Relaxed structures: ZrTiO4

In ZrTiO4, every Ti atom was replaced by Si or Hf. Each began in the structure of ZrTiO4, and the atoms and the lattice relaxed within its symmetry.

ZrHfO4 (R-3m), held on the lattice of ZrTiO4, relaxed in PBEsol (VASP):
{"group": "R-3m", "cell": {"a": 3.515, "c": 16.801}, "sites": [["Hf", "3b", 0, 0, 0.5], ["O", "6c", 0, 0, 0.1266], ["O", "6c", 0, 0, 0.3749], ["Zr", "3a", 0, 0, 0]]}
